Relaxed structures: CsAuS

In CsAuS, one S atom in 8 was replaced by P, As or Sb. All runs used one cell of 24 atoms, in which the atoms and the lattice relaxed.

CsAuS (Cmcm), relaxed in r2SCAN+D3(BJ)-ATM:
{"group": "Cmcm", "cell": {"a": 6.969, "b": 8.453, "c": 6.708}, "sites": [["Au", "4a", 0, 0, 0], ["Cs", "4c", 0, 0.3765, 0.75], ["S", "4c", 0, 0.1895, 0.25]]}

P substituting for S in CsAuS (Cmcm), 1 in 8, spin-polarized, relaxed in HSE06:
{"group": "Fmm2", "cell": {"a": 13.968, "b": 14.235, "c": 17.21}, "sites": [["Au", "8d", 0.1243, 0, 0.3739], ["Au", "8d", 0.1253, 0, 0.8736], ["Au", "16e", 0.1249, 0.2498, 0.6261], ["Cs", "4a", 0, 0, 0.0589], ["Cs", "4a", 0, 0, 0.5595], ["Cs", "8b", 0.25, 0.25, 0.4403], ["Cs", "8c", 0, 0.2455, 0.312], ["Cs", "8d", 0.2489, 0, 0.1874], ["P", "4a", 0, 0, 0.7868], ["S", "4a", 0, 0, 0.2845], ["S", "8b", 0.25, 0.25, 0.2147], ["S", "8c", 0, 0.2499, 0.0374], ["S", "8d", 0.2479, 0, 0.4635]]}

P substituting for S in CsAuS (Cmcm), 1 in 8, spin-polarized, relaxed in PBEsol:
{"group": "Fmm2", "cell": {"a": 13.401, "b": 13.916, "c": 16.882}, "sites": [["Au", "8d", 0.1237, 0, 0.3738], ["Au", "8d", 0.1265, 0, 0.8741], ["Au", "16e", 0.1249, 0.2497, 0.6259], ["Cs", "4a", 0, 0, 0.0592], ["Cs", "4a", 0, 0, 0.5606], ["Cs", "8b", 0.25, 0.25, 0.4394], ["Cs", "8c", 0, 0.2467, 0.3121], ["Cs", "8d", 0.2491, 0, 0.1872], ["P", "4a", 0, 0, 0.7833], ["S", "4a", 0, 0, 0.279], ["S", "8b", 0.25, 0.25, 0.2196], ["S", "8c", 0, 0.25, 0.0319], ["S", "8d", 0.2465, 0, 0.4691]]}

P substituting for S in CsAuS (Cmcm), 1 in 8, spin-polarized, relaxed in r2SCAN:
{"group": "Fmm2", "cell": {"a": 13.67, "b": 14.114, "c": 17.032}, "sites": [["Au", "8d", 0.1238, 0, 0.3735], ["Au", "8d", 0.1262, 0, 0.8743], ["Au", "16e", 0.125, 0.2498, 0.6259], ["Cs", "4a", 0, 0, 0.0602], ["Cs", "4a", 0, 0, 0.5606], ["Cs", "8b", 0.25, 0.25, 0.4387], ["Cs", "8c", 0, 0.2463, 0.3131], ["Cs", "8d", 0.2483, 0, 0.1862], ["P", "4a", 0, 0, 0.7855], ["S", "4a", 0, 0, 0.2801], ["S", "8b", 0.25, 0.25, 0.2181], ["S", "8c", 0, 0.2499, 0.0337], ["S", "8d", 0.2463, 0, 0.4675]]}

P substituting for S in CsAuS (Cmcm), 1 in 8, spin-polarized, relaxed in r2SCAN+D3(BJ)-ATM:
{"group": "Fmm2", "cell": {"a": 13.478, "b": 13.965, "c": 16.924}, "sites": [["Au", "8d", 0.1239, 0, 0.3734], ["Au", "8d", 0.1265, 0, 0.874], ["Au", "16e", 0.1249, 0.2498, 0.626], ["Cs", "4a", 0, 0, 0.0608], ["Cs", "4a", 0, 0, 0.5613], ["Cs", "8b", 0.25, 0.25, 0.4378], ["Cs", "8c", 0, 0.2466, 0.3142], ["Cs", "8d", 0.2484, 0, 0.1851], ["P", "4a", 0, 0, 0.7834], ["S", "4a", 0, 0, 0.2782], ["S", "8b", 0.25, 0.25, 0.2202], ["S", "8c", 0, 0.2499, 0.0317], ["S", "8d", 0.2462, 0, 0.4695]]}

As substituting for S in CsAuS (Cmcm), 1 in 8, spin-polarized, relaxed in HSE06:
{"group": "Fmm2", "cell": {"a": 13.995, "b": 14.264, "c": 17.271}, "sites": [["As", "4a", 0, 0, 0.7832], ["Au", "8d", 0.1229, 0, 0.3732], ["Au", "8d", 0.1299, 0, 0.8749], ["Au", "16e", 0.1249, 0.2497, 0.6267], ["Cs", "4a", 0, 0, 0.0566], ["Cs", "4a", 0, 0, 0.5579], ["Cs", "8b", 0.25, 0.25, 0.4414], ["Cs", "8c", 0, 0.2429, 0.3123], ["Cs", "8d", 0.2472, 0, 0.1868], ["S", "4a", 0, 0, 0.283], ["S", "8b", 0.25, 0.25, 0.2147], ["S", "8c", 0, 0.2497, 0.0385], ["S", "8d", 0.2441, 0, 0.4644]]}

As substituting for S in CsAuS (Cmcm), 1 in 8, spin-polarized, relaxed in PBEsol:
{"group": "Fmm2", "cell": {"a": 13.435, "b": 13.939, "c": 16.927}, "sites": [["As", "4a", 0, 0, 0.7789], ["Au", "8d", 0.1225, 0, 0.3729], ["Au", "8d", 0.1309, 0, 0.8749], ["Au", "16e", 0.1249, 0.2494, 0.6268], ["Cs", "4a", 0, 0, 0.0566], ["Cs", "4a", 0, 0, 0.5587], ["Cs", "8b", 0.25, 0.25, 0.4406], ["Cs", "8c", 0, 0.2442, 0.313], ["Cs", "8d", 0.2469, 0, 0.1863], ["S", "4a", 0, 0, 0.2774], ["S", "8b", 0.25, 0.25, 0.22], ["S", "8c", 0, 0.25, 0.0333], ["S", "8d", 0.243, 0, 0.4696]]}

As substituting for S in CsAuS (Cmcm), 1 in 8, spin-polarized, relaxed in r2SCAN:
{"group": "Fmm2", "cell": {"a": 13.709, "b": 14.138, "c": 17.069}, "sites": [["As", "4a", 0, 0, 0.7814], ["Au", "8d", 0.1226, 0, 0.3728], ["Au", "8d", 0.1305, 0, 0.8754], ["Au", "16e", 0.1249, 0.2497, 0.6266], ["Cs", "4a", 0, 0, 0.0581], ["Cs", "4a", 0, 0, 0.559], ["Cs", "8b", 0.25, 0.25, 0.4396], ["Cs", "8c", 0, 0.2441, 0.3138], ["Cs", "8d", 0.2465, 0, 0.1854], ["S", "4a", 0, 0, 0.2788], ["S", "8b", 0.25, 0.25, 0.2183], ["S", "8c", 0, 0.2499, 0.0348], ["S", "8d", 0.2429, 0, 0.4682]]}

As substituting for S in CsAuS (Cmcm), 1 in 8, spin-polarized, relaxed in r2SCAN+D3(BJ)-ATM:
{"group": "Fmm2", "cell": {"a": 13.516, "b": 13.986, "c": 16.963}, "sites": [["As", "4a", 0, 0, 0.7791], ["Au", "8d", 0.1228, 0, 0.3726], ["Au", "8d", 0.1306, 0, 0.8749], ["Au", "16e", 0.1249, 0.2496, 0.6269], ["Cs", "4a", 0, 0, 0.0587], ["Cs", "4a", 0, 0, 0.5593], ["Cs", "8b", 0.25, 0.25, 0.4388], ["Cs", "8c", 0, 0.2445, 0.3151], ["Cs", "8d", 0.2463, 0, 0.1843], ["S", "4a", 0, 0, 0.2769], ["S", "8b", 0.25, 0.25, 0.2205], ["S", "8c", 0, 0.2499, 0.033], ["S", "8d", 0.243, 0, 0.47]]}

Sb substituting for S in CsAuS (Cmcm), 1 in 8, spin-polarized, relaxed in HSE06:
{"group": "Fmm2", "cell": {"a": 14.186, "b": 14.36, "c": 17.272}, "sites": [["Au", "8d", 0.1185, 0, 0.3703], ["Au", "8d", 0.1403, 0, 0.8794], ["Au", "16e", 0.1248, 0.2499, 0.6273], ["Cs", "4a", 0, 0, 0.0542], ["Cs", "4a", 0, 0, 0.5558], ["Cs", "8b", 0.25, 0.25, 0.4426], ["Cs", "8c", 0, 0.2361, 0.3128], ["Cs", "8d", 0.2454, 0, 0.1843], ["S", "4a", 0, 0, 0.2774], ["S", "8b", 0.25, 0.25, 0.2137], ["S", "8c", 0, 0.249, 0.0405], ["S", "8d", 0.2326, 0, 0.466], ["Sb", "4a", 0, 0, 0.7844]]}

Sb substituting for S in CsAuS (Cmcm), 1 in 8, spin-polarized, relaxed in PBEsol:
{"group": "Fmm2", "cell": {"a": 13.652, "b": 14.012, "c": 16.925}, "sites": [["Au", "8d", 0.1183, 0, 0.3694], ["Au", "8d", 0.1417, 0, 0.8781], ["Au", "16e", 0.1248, 0.2492, 0.6283], ["Cs", "4a", 0, 0, 0.0522], ["Cs", "4a", 0, 0, 0.5557], ["Cs", "8b", 0.25, 0.25, 0.4425], ["Cs", "8c", 0, 0.2374, 0.3143], ["Cs", "8d", 0.2442, 0, 0.1836], ["S", "4a", 0, 0, 0.2716], ["S", "8b", 0.25, 0.25, 0.2197], ["S", "8c", 0, 0.2497, 0.0364], ["S", "8d", 0.2316, 0, 0.4701], ["Sb", "4a", 0, 0, 0.7789]]}

Sb substituting for S in CsAuS (Cmcm), 1 in 8, spin-polarized, relaxed in r2SCAN:
{"group": "Fmm2", "cell": {"a": 13.893, "b": 14.223, "c": 17.111}, "sites": [["Au", "8d", 0.1188, 0, 0.3699], ["Au", "8d", 0.1406, 0, 0.8788], ["Au", "16e", 0.1248, 0.2496, 0.6278], ["Cs", "4a", 0, 0, 0.0541], ["Cs", "4a", 0, 0, 0.5559], ["Cs", "8b", 0.25, 0.25, 0.4414], ["Cs", "8c", 0, 0.2374, 0.3147], ["Cs", "8d", 0.2437, 0, 0.183], ["S", "4a", 0, 0, 0.2739], ["S", "8b", 0.25, 0.25, 0.2177], ["S", "8c", 0, 0.2494, 0.0374], ["S", "8d", 0.2323, 0, 0.4691], ["Sb", "4a", 0, 0, 0.7811]]}

Sb substituting for S in CsAuS (Cmcm), 1 in 8, spin-polarized, relaxed in r2SCAN+D3(BJ)-ATM:
{"group": "Fmm2", "cell": {"a": 13.698, "b": 14.062, "c": 17.001}, "sites": [["Au", "8d", 0.1194, 0, 0.3696], ["Au", "8d", 0.1406, 0, 0.8776], ["Au", "16e", 0.1248, 0.2494, 0.6284], ["Cs", "4a", 0, 0, 0.0542], ["Cs", "4a", 0, 0, 0.5558], ["Cs", "8b", 0.25, 0.25, 0.4407], ["Cs", "8c", 0, 0.2381, 0.3166], ["Cs", "8d", 0.2431, 0, 0.1817], ["S", "4a", 0, 0, 0.2722], ["S", "8b", 0.25, 0.25, 0.2204], ["S", "8c", 0, 0.2495, 0.0359], ["S", "8d", 0.233, 0, 0.4707], ["Sb", "4a", 0, 0, 0.7778]]}
